Relaxed structures: AuAg4Sn

In AuAg4Sn, a fraction x of the Ag atoms was replaced by Pd. Every composition used one cell of 12 atoms with 8 of these sites, and the atoms and the lattice relaxed.

AuAg4Sn (Pm), relaxed in PBEsol (doubtful: the k-mesh, or the interpolation on it, may be too coarse):
{"group": "Pm", "cell": {"a": 3.096, "b": 4.71, "c": 7.481, "beta": 101.7}, "sites": [["Ag", "1a", 0.3259, 0, 0.6534], ["Ag", "1a", 0.9968, 0, 0.9943], ["Ag", "1b", 0.1188, 0.5, 0.2351], ["Ag", "1b", 0.7776, 0.5, 0.5564], ["Au", "1a", 0.6639, 0, 0.3273], ["Sn", "1b", 0.4482, 0.5, 0.8958]]}

AuAg4Sn (Pm), relaxed in HSE06 (doubtful: the k-mesh, or the interpolation on it, may be too coarse):
{"group": "Pm", "cell": {"a": 3.146, "b": 4.79, "c": 7.607, "beta": 101.66}, "sites": [["Ag", "1a", 0.3253, 0, 0.6525], ["Ag", "1a", 0.9956, 0, 0.9924], ["Ag", "1b", 0.1191, 0.5, 0.2352], ["Ag", "1b", 0.7778, 0.5, 0.557], ["Au", "1a", 0.6644, 0, 0.3282], ["Sn", "1b", 0.449, 0.5, 0.8971]]}

Au2Ag7PdSn2 (Cm), relaxed in HSE06:
{"group": "Cm", "cell": {"a": 6.244, "b": 9.377, "c": 7.638, "beta": 101.84}, "sites": [["Ag", "2a", 0.0025, 0.5, 0.0042], ["Ag", "2a", 0.3351, 0.5, 0.3467], ["Ag", "2a", 0.3385, 0, 0.3513], ["Ag", "4b", 0.1095, 0.2489, 0.4395], ["Ag", "4b", 0.4408, 0.2503, 0.7637], ["Au", "2a", 0.1639, 0, 0.6764], ["Au", "2a", 0.1734, 0.5, 0.6743], ["Pd", "2a", 0.0053, 0, 0.0204], ["Sn", "4b", 0.2748, 0.2493, 0.0977]]}

Au2Ag3Pd5Sn2 (Cm), relaxed in HSE06:
{"group": "Cm", "cell": {"a": 6.103, "b": 9.289, "c": 7.368, "beta": 101.83}, "sites": [["Ag", "2a", 0.0007, 0, 0.9992], ["Ag", "4b", 0.1113, 0.2508, 0.4475], ["Au", "2a", 0.1648, 0.5, 0.6709], ["Au", "2a", 0.1716, 0, 0.6694], ["Pd", "2a", 0.0014, 0.5, 0.0029], ["Pd", "2a", 0.332, 0, 0.3306], ["Pd", "2a", 0.3339, 0.5, 0.332], ["Pd", "4b", 0.4457, 0.2513, 0.7841], ["Sn", "4b", 0.2753, 0.2504, 0.1035]]}

Au2AgPd7Sn2 (Cm), relaxed in HSE06:
{"group": "Cm", "cell": {"a": 6.134, "b": 9.107, "c": 7.239, "beta": 102.19}, "sites": [["Ag", "2a", 0.3626, 0, 0.4452], ["Au", "4b", 0.4189, 0.253, 0.6762], ["Pd", "2a", 0.1897, 0, 0.7747], ["Pd", "2a", 0.197, 0.5, 0.7774], ["Pd", "2a", 0.3533, 0.5, 0.4172], ["Pd", "4b", 0.0863, 0.2496, 0.3441], ["Pd", "4b", 0.2528, 0.2456, 0.0099], ["Sn", "2a", 0.0213, 0, 0.1017], ["Sn", "2a", 0.0288, 0.5, 0.0988]]}

AuPd4Sn (Pm), relaxed in PBEsol:
{"group": "Pm", "cell": {"a": 2.998, "b": 4.547, "c": 7.121, "beta": 102.03}, "sites": [["Au", "1a", 0.6621, 0, 0.3246], ["Pd", "1a", 0.3263, 0, 0.6531], ["Pd", "1a", 0.9955, 0, 0.9916], ["Pd", "1b", 0.1145, 0.5, 0.2276], ["Pd", "1b", 0.7857, 0.5, 0.5713], ["Sn", "1b", 0.4471, 0.5, 0.8942]]}
